Relaxed structures: Cd2MnZnTe4

A uniaxial stress strained Cd2MnZnTe4 along [100]. Positive strain is tensile. Indices refer to the conventional cell of the ordered crystal (Cm). The atoms and the rest of the lattice relaxed, so that the only stress is the imposed one.

Cd2MnZnTe4 (Cm), spin-polarized, relaxed in PBEsol (VASP):
{"group": "Cm", "cell": {"a": 14.786, "b": 4.471, "c": 7.75, "beta": 99.96}, "sites": [["Cd", "2a", 0.0015, 0.5, 0.4989], ["Cd", "2a", 0.0028, 0, 0.0017], ["Mn", "2a", 0.2473, 0, 0.75], ["Te", "2a", 0.1941, 0.5, 0.5602], ["Te", "2a", 0.1953, 0, 0.0696], ["Te", "2a", 0.4293, 0.5, 0.3094], ["Te", "2a", 0.4308, 0, 0.8101], ["Zn", "2a", 0.2487, 0.5, 0.2501]]}

Cd2MnZnTe4 (Cm), spin-polarized, relaxed in PBE (CP2K):
{"group": "Cm", "cell": {"a": 15.147, "b": 4.574, "c": 7.927, "beta": 99.97}, "sites": [["Cd", "2a", 0.0011, 0.5, 0.4979], ["Cd", "2a", 0.0029, 0, 0.0014], ["Mn", "2a", 0.2478, 0, 0.75], ["Te", "2a", 0.1937, 0.5, 0.5605], ["Te", "2a", 0.1953, 0, 0.0701], ["Te", "2a", 0.4292, 0.5, 0.3087], ["Te", "2a", 0.4314, 0, 0.8099], ["Zn", "2a", 0.2487, 0.5, 0.2514]]}

Cd2MnZnTe4 (Cm), +1% uniaxial strain along [100], spin-polarized, relaxed in PBEsol (VASP):
{"group": "Cm", "cell": {"a": 14.934, "b": 4.464, "c": 7.723, "beta": 100.25}, "sites": [["Cd", "2a", 0.4968, 0.5, 0.9973], ["Cd", "2a", 0.4979, 0, 0.5007], ["Mn", "2a", 0.2517, 0.5, 0.2497], ["Te", "2a", 0.0694, 0.5, 0.1902], ["Te", "2a", 0.0713, 0, 0.6908], ["Te", "2a", 0.3054, 0.5, 0.9311], ["Te", "2a", 0.3065, 0, 0.4403], ["Zn", "2a", 0.2509, 0, 0.7499]]}

Cd2MnZnTe4 (Cm), +1% uniaxial strain along [100], spin-polarized, relaxed in PBE (CP2K):
{"group": "Cm", "cell": {"a": 15.298, "b": 4.567, "c": 7.901, "beta": 100.26}, "sites": [["Cd", "2a", 0.4966, 0.5, 0.9977], ["Cd", "2a", 0.4984, 0, 0.5017], ["Mn", "2a", 0.2513, 0.5, 0.2498], ["Te", "2a", 0.0688, 0.5, 0.1903], ["Te", "2a", 0.0715, 0, 0.6915], ["Te", "2a", 0.3054, 0.5, 0.9306], ["Te", "2a", 0.3069, 0, 0.4399], ["Zn", "2a", 0.2511, 0, 0.7486]]}

Cd2MnZnTe4 (Cm), +2% uniaxial strain along [100], spin-polarized, relaxed in PBEsol (VASP):
{"group": "Cm", "cell": {"a": 15.082, "b": 4.457, "c": 7.696, "beta": 100.56}, "sites": [["Cd", "2a", 0.4964, 0.5, 0.9965], ["Cd", "2a", 0.4974, 0, 0.5005], ["Mn", "2a", 0.2507, 0.5, 0.2492], ["Te", "2a", 0.0697, 0.5, 0.1906], ["Te", "2a", 0.072, 0, 0.6911], ["Te", "2a", 0.3061, 0.5, 0.9318], ["Te", "2a", 0.3071, 0, 0.4406], ["Zn", "2a", 0.2505, 0, 0.7497]]}

Cd2MnZnTe4 (Cm), +2% uniaxial strain along [100], spin-polarized, relaxed in PBE (CP2K):
{"group": "Cm", "cell": {"a": 15.449, "b": 4.56, "c": 7.876, "beta": 100.55}, "sites": [["Cd", "2a", 0.4963, 0.5, 0.9966], ["Cd", "2a", 0.4979, 0, 0.5014], ["Mn", "2a", 0.2502, 0.5, 0.2495], ["Te", "2a", 0.0689, 0.5, 0.1905], ["Te", "2a", 0.0722, 0, 0.6916], ["Te", "2a", 0.306, 0.5, 0.9315], ["Te", "2a", 0.3074, 0, 0.4402], ["Zn", "2a", 0.251, 0, 0.7488]]}

Cd2MnZnTe4 (Cm), +3% uniaxial strain along [100], spin-polarized, relaxed in PBEsol (VASP):
{"group": "Cm", "cell": {"a": 15.23, "b": 4.45, "c": 7.67, "beta": 100.89}, "sites": [["Cd", "2a", 0.496, 0.5, 0.9958], ["Cd", "2a", 0.497, 0, 0.5003], ["Mn", "2a", 0.2499, 0.5, 0.2486], ["Te", "2a", 0.0699, 0.5, 0.1911], ["Te", "2a", 0.0725, 0, 0.6915], ["Te", "2a", 0.3068, 0.5, 0.9323], ["Te", "2a", 0.3077, 0, 0.4408], ["Zn", "2a", 0.2503, 0, 0.7494]]}

Cd2MnZnTe4 (Cm), +3% uniaxial strain along [100], spin-polarized, relaxed in PBE (CP2K):
{"group": "Cm", "cell": {"a": 15.601, "b": 4.553, "c": 7.851, "beta": 100.85}, "sites": [["Cd", "2a", 0.496, 0.5, 0.9957], ["Cd", "2a", 0.4975, 0, 0.5017], ["Mn", "2a", 0.2489, 0.5, 0.2488], ["Te", "2a", 0.0689, 0.5, 0.191], ["Te", "2a", 0.0729, 0, 0.6921], ["Te", "2a", 0.3067, 0.5, 0.9322], ["Te", "2a", 0.3078, 0, 0.44], ["Zn", "2a", 0.2513, 0, 0.7485]]}

Cd2MnZnTe4 (Cm), +3% uniaxial strain along [100], other dimensions held, spin-polarized, relaxed in PBEsol (VASP):
{"group": "Cm", "cell": {"a": 15.23, "b": 4.471, "c": 7.757, "beta": 100.25}, "sites": [["Cd", "2a", 0.4963, 0.5, 0.9963], ["Cd", "2a", 0.4976, 0, 0.5006], ["Mn", "2a", 0.2501, 0.5, 0.2491], ["Te", "2a", 0.0695, 0.5, 0.1904], ["Te", "2a", 0.0721, 0, 0.6912], ["Te", "2a", 0.3064, 0.5, 0.932], ["Te", "2a", 0.3077, 0, 0.4409], ["Zn", "2a", 0.2503, 0, 0.7495]]}

Cd2MnZnTe4 (Cm), +3% uniaxial strain along [100], other dimensions held, spin-polarized, relaxed in PBE (CP2K):
{"group": "Cm", "cell": {"a": 15.601, "b": 4.574, "c": 7.934, "beta": 100.26}, "sites": [["Cd", "2a", 0.4963, 0.5, 0.9961], ["Cd", "2a", 0.4981, 0, 0.5016], ["Mn", "2a", 0.2494, 0.5, 0.2495], ["Te", "2a", 0.0686, 0.5, 0.1903], ["Te", "2a", 0.0724, 0, 0.6916], ["Te", "2a", 0.3063, 0.5, 0.932], ["Te", "2a", 0.3078, 0, 0.4403], ["Zn", "2a", 0.2511, 0, 0.7487]]}
